Relaxed structures: TiTaNb2N4

Hydrostatic pressure was applied to TiTaNb2N4. The atoms and the lattice relaxed at each pressure.

TiTaNb2N4 (P4/mmm), at 1.5 GPa, relaxed in PBEsol (GPAW):
{"group": "P4/mmm", "cell": {"a": 3.069, "c": 8.637}, "sites": [["N", "1a", 0, 0, 0], ["N", "1b", 0, 0, 0.5], ["N", "2h", 0.5, 0.5, 0.2539], ["Nb", "2g", 0, 0, 0.2557], ["Ta", "1c", 0.5, 0.5, 0], ["Ti", "1d", 0.5, 0.5, 0.5]]}

TiTaNb2N4 (P4/mmm), at 3 GPa, relaxed in PBEsol (GPAW):
{"group": "P4/mmm", "cell": {"a": 3.064, "c": 8.625}, "sites": [["N", "1a", 0, 0, 0], ["N", "1b", 0, 0, 0.5], ["N", "2h", 0.5, 0.5, 0.254], ["Nb", "2g", 0, 0, 0.2557], ["Ta", "1c", 0.5, 0.5, 0], ["Ti", "1d", 0.5, 0.5, 0.5]]}

TiTaNb2N4 (P4/mmm), at 4.5 GPa, relaxed in PBEsol (GPAW):
{"group": "P4/mmm", "cell": {"a": 3.06, "c": 8.612}, "sites": [["N", "1a", 0, 0, 0], ["N", "1b", 0, 0, 0.5], ["N", "2h", 0.5, 0.5, 0.254], ["Nb", "2g", 0, 0, 0.2557], ["Ta", "1c", 0.5, 0.5, 0], ["Ti", "1d", 0.5, 0.5, 0.5]]}

TiTaNb2N4 (P4/mmm), at 6 GPa, relaxed in PBEsol (GPAW):
{"group": "P4/mmm", "cell": {"a": 3.055, "c": 8.6}, "sites": [["N", "1a", 0, 0, 0], ["N", "1b", 0, 0, 0.5], ["N", "2h", 0.5, 0.5, 0.2541], ["Nb", "2g", 0, 0, 0.2556], ["Ta", "1c", 0.5, 0.5, 0], ["Ti", "1d", 0.5, 0.5, 0.5]]}
